Relaxed structures: WMoO6

Biaxial strain was applied to WMoO6 in the (001) plane. Positive strain is tensile. Indices refer to the conventional cell of the ordered crystal (P21/m). The atoms and the rest of the lattice relaxed, so that the only stress is the imposed one.

WMoO6 (P21/m), relaxed in rVV10:
{"group": "P2_1/m", "cell": {"a": 3.874, "b": 3.745, "c": 14.202, "beta": 90.22}, "sites": [["Mo", "2e", 0.4372, 0.75, 0.6049], ["O", "2e", 0.0002, 0.75, 0.9319], ["O", "2e", 0.0171, 0.25, 0.4134], ["O", "2e", 0.0287, 0.75, 0.2266], ["O", "2e", 0.4713, 0.75, 0.7236], ["O", "2e", 0.483, 0.25, 0.9118], ["O", "2e", 0.497, 0.75, 0.4325], ["W", "2e", 0.0489, 0.75, 0.1065]]}

WMoO6 (P21/m), -2% biaxial strain in the (001) plane, relaxed in rVV10:
{"group": "P2_1/m", "cell": {"a": 3.797, "b": 3.67, "c": 14.678, "beta": 90.44}, "sites": [["Mo", "2e", 0.4491, 0.75, 0.6065], ["O", "2e", 0.0022, 0.75, 0.9325], ["O", "2e", 0.0154, 0.25, 0.4147], ["O", "2e", 0.0252, 0.75, 0.2243], ["O", "2e", 0.4741, 0.75, 0.7215], ["O", "2e", 0.4858, 0.25, 0.9125], ["O", "2e", 0.4908, 0.75, 0.4326], ["W", "2e", 0.0336, 0.75, 0.1081]]}

WMoO6 (P21/m), -1% biaxial strain in the (001) plane, relaxed in rVV10:
{"group": "P2_1/m", "cell": {"a": 3.835, "b": 3.707, "c": 14.429, "beta": 90.31}, "sites": [["Mo", "2e", 0.4431, 0.75, 0.6057], ["O", "2e", 0.0018, 0.75, 0.9322], ["O", "2e", 0.0164, 0.25, 0.414], ["O", "2e", 0.0272, 0.75, 0.2254], ["O", "2e", 0.4724, 0.75, 0.7226], ["O", "2e", 0.4841, 0.25, 0.9121], ["O", "2e", 0.4936, 0.75, 0.4325], ["W", "2e", 0.0415, 0.75, 0.1073]]}

WMoO6 (P21/m), +1% biaxial strain in the (001) plane, relaxed in rVV10:
{"group": "P2_1/m", "cell": {"a": 3.913, "b": 3.782, "c": 13.995, "beta": 90.16}, "sites": [["Mo", "2e", 0.4314, 0.75, 0.6041], ["O", "2e", 0.0022, 0.25, 0.0684], ["O", "2e", 0.0176, 0.25, 0.4129], ["O", "2e", 0.0295, 0.75, 0.2276], ["O", "2e", 0.4707, 0.75, 0.7245], ["O", "2e", 0.4823, 0.25, 0.9115], ["O", "2e", 0.4992, 0.25, 0.5675], ["W", "2e", 0.0559, 0.75, 0.1058]]}

WMoO6 (P21/m), +2% biaxial strain in the (001) plane, relaxed in rVV10:
{"group": "P2_1/m", "cell": {"a": 3.952, "b": 3.82, "c": 13.802, "beta": 90.11}, "sites": [["Mo", "2e", 0.4257, 0.75, 0.6034], ["O", "2e", 0.0053, 0.25, 0.0684], ["O", "2e", 0.0178, 0.25, 0.4124], ["O", "2e", 0.03, 0.75, 0.2285], ["O", "2e", 0.4706, 0.75, 0.7254], ["O", "2e", 0.482, 0.25, 0.9112], ["O", "2e", 0.4951, 0.25, 0.5674], ["W", "2e", 0.0626, 0.75, 0.1051]]}

WMoO6 (P21/m), +2% biaxial strain in the (001) plane, other dimensions held, relaxed in rVV10:
{"group": "P2_1/m", "cell": {"a": 3.952, "b": 3.82, "c": 14.201, "beta": 90.23}, "sites": [["Mo", "2e", 0.4276, 0.75, 0.6014], ["O", "2e", 0.0048, 0.25, 0.0671], ["O", "2e", 0.0166, 0.25, 0.4141], ["O", "2e", 0.03, 0.75, 0.223], ["O", "2e", 0.4717, 0.75, 0.7199], ["O", "2e", 0.4829, 0.25, 0.9129], ["O", "2e", 0.496, 0.25, 0.5661], ["W", "2e", 0.0611, 0.75, 0.103]]}
